Relaxed structures: TiVMo6

In TiVMo6, one V atom in 4 was replaced by Nb or W. All runs used one cell of 32 atoms, in which the atoms and the lattice relaxed.

TiVMo6 (P4/mmm), relaxed in PBEsol:
{"group": "P4/mmm", "cell": {"a": 4.39, "c": 6.213}, "sites": [["Mo", "1b", 0, 0, 0.5], ["Mo", "1c", 0.5, 0.5, 0], ["Mo", "4i", 0, 0.5, 0.2534], ["Ti", "1a", 0, 0, 0], ["V", "1d", 0.5, 0.5, 0.5]]}

TiVMo6 (P4/mmm), relaxed in r2SCAN+SOC:
{"group": "P4/mmm", "cell": {"a": 4.422, "c": 6.257}, "sites": [["Mo", "1b", 0, 0, 0.5], ["Mo", "1c", 0.5, 0.5, 0], ["Mo", "4i", 0, 0.5, 0.2537], ["Ti", "1a", 0, 0, 0], ["V", "1d", 0.5, 0.5, 0.5]]}

Nb substituting for V in TiVMo6 (P4/mmm), 1 in 4, relaxed in r2SCAN:
{"group": "I4/mmm", "cell": {"a": 8.871, "c": 12.553}, "sites": [["Mo", "4d", 0, 0.5, 0.25], ["Mo", "4e", 0, 0, 0.2484], ["Mo", "8h", 0.2485, 0.2485, 0], ["Mo", "16n", 0, 0.2495, 0.1229], ["Mo", "16n", 0, 0.2529, 0.3755], ["Nb", "2b", 0, 0, 0.5], ["Ti", "8f", 0.25, 0.25, 0.25], ["V", "2a", 0, 0, 0], ["V", "4c", 0, 0.5, 0]]}

Nb substituting for V in TiVMo6 (P4/mmm), 1 in 4, relaxed in PBEsol:
{"group": "I4/mmm", "cell": {"a": 8.809, "c": 12.463}, "sites": [["Mo", "4d", 0, 0.5, 0.25], ["Mo", "4e", 0, 0, 0.2484], ["Mo", "8h", 0.2485, 0.2485, 0], ["Mo", "16n", 0, 0.2496, 0.1231], ["Mo", "16n", 0, 0.2528, 0.3754], ["Nb", "2b", 0, 0, 0.5], ["Ti", "8f", 0.25, 0.25, 0.25], ["V", "2a", 0, 0, 0], ["V", "4c", 0, 0.5, 0]]}

Nb substituting for V in TiVMo6 (P4/mmm), 1 in 4, relaxed in r2SCAN+SOC:
{"group": "I4/mmm", "cell": {"a": 8.872, "c": 12.552}, "sites": [["Mo", "4d", 0, 0.5, 0.25], ["Mo", "4e", 0, 0, 0.2484], ["Mo", "8h", 0.2485, 0.2485, 0], ["Mo", "16n", 0, 0.2495, 0.1229], ["Mo", "16n", 0, 0.2529, 0.3755], ["Nb", "2b", 0, 0, 0.5], ["Ti", "8f", 0.25, 0.25, 0.25], ["V", "2a", 0, 0, 0], ["V", "4c", 0, 0.5, 0]]}

W substituting for V in TiVMo6 (P4/mmm), 1 in 4, relaxed in r2SCAN:
{"group": "I4/mmm", "cell": {"a": 8.86, "c": 12.538}, "sites": [["Mo", "4d", 0, 0.5, 0.25], ["Mo", "4e", 0, 0, 0.2489], ["Mo", "8h", 0.249, 0.249, 0], ["Mo", "16n", 0, 0.2498, 0.1231], ["Mo", "16n", 0, 0.2514, 0.3762], ["Ti", "8f", 0.25, 0.25, 0.25], ["V", "2a", 0, 0, 0], ["V", "4c", 0, 0.5, 0], ["W", "2b", 0, 0, 0.5]]}

W substituting for V in TiVMo6 (P4/mmm), 1 in 4, relaxed in PBEsol:
{"group": "I4/mmm", "cell": {"a": 8.801, "c": 12.45}, "sites": [["Mo", "4d", 0, 0.5, 0.25], ["Mo", "4e", 0, 0, 0.2489], ["Mo", "8h", 0.249, 0.249, 0], ["Mo", "16n", 0, 0.2499, 0.1233], ["Mo", "16n", 0, 0.2516, 0.3759], ["Ti", "8f", 0.25, 0.25, 0.25], ["V", "2a", 0, 0, 0], ["V", "4c", 0, 0.5, 0], ["W", "2b", 0, 0, 0.5]]}

W substituting for V in TiVMo6 (P4/mmm), 1 in 4, relaxed in r2SCAN+SOC:
{"group": "I4/mmm", "cell": {"a": 8.862, "c": 12.539}, "sites": [["Mo", "4d", 0, 0.5, 0.25], ["Mo", "4e", 0, 0, 0.249], ["Mo", "8h", 0.2491, 0.2491, 0], ["Mo", "16n", 0, 0.2498, 0.1231], ["Mo", "16n", 0, 0.2514, 0.3762], ["Ti", "8f", 0.25, 0.25, 0.25], ["V", "2a", 0, 0, 0], ["V", "4c", 0, 0.5, 0], ["W", "2b", 0, 0, 0.5]]}
